Computed properties of PtTeClF (P-1)

This crystal was built from PtTeCl2 (P-1) by replacing 50% of the Cl by F in an ordered pattern.

Method
Structure relaxed by rVV10 in our DFT code. Also run on that structure: the hybrid HSE06 (VASP) and the hybrid HISS (our DFT code). Relaxed separately: r2SCAN+rVV10 (our DFT code).

Computing times, on virtual CPUs of a shared AMD EPYC server
Method | k-points | One run
rVV10 (our DFT code) | 6×4×4 | 43 s on 1 CPU
r2SCAN+rVV10 (our DFT code) | 6×4×4 | 38 s on 1 CPU
HISS (our DFT code) | 4×2×2 | 54 s on 1 CPU
HSE06 (VASP) | 4×2×2 | not given
One run is the wall time to compute the 8-atom cell from scratch, at fixed geometry with those k-points, plus any analysis of its bands, orbitals and charges, which differs between methods.

Spin-orbit coupling is left out of the properties listed below, though the crystal holds Pt and Te. HISS is a doubly range-separated hybrid on PBE, with exact exchange only at middle range. The geometry comes from the rVV10 functional, which tends to make lattice constants too large, by up to about 3%.

Structure
The crystal is triclinic (P-1). Its primitive cell in fractional coordinates:
a, b, c = 3.931, 6.767, 6.732 Å; α, β, γ = 73.1°, 90.66°, 86.5°
Cl 0.1951 0.4872 0.2253
Cl 0.8049 0.5128 0.7747
F 0.3687 0.8264 0.426
F 0.6313 0.1736 0.574
Te 0.2823 0.9972 0.7758
Te 0.7177 0.0028 0.2242
Pt 0.2334 0.2522 0.9987
Pt 0.7666 0.7478 0.0013

Stability
At 0 K, rVV10 finds no imaginary vibration at the zone centre.

Properties
Property | Method and value
Band gap (eV) | rVV10 gives 1.31, HSE06 gives 2.22, r2SCAN+rVV10 gives 1.71, HISS gives 2.58
Formation energy (eV/atom) | rVV10 gives −0.976, r2SCAN+rVV10 gives −1.020
Volume per atom (Å³) | rVV10 gives 21.37, r2SCAN+rVV10 gives 20.90
Bulk modulus (GPa) | rVV10 gives 31, r2SCAN+rVV10 gives 32
Harmonic-mean electron mass (m_e) | r2SCAN+rVV10 gives 0.644
Shear modulus (GPa) | rVV10 gives 14, r2SCAN+rVV10 gives 14

In rVV10 the gap is nearly direct; the conduction edge is mainly Te p and Pt d.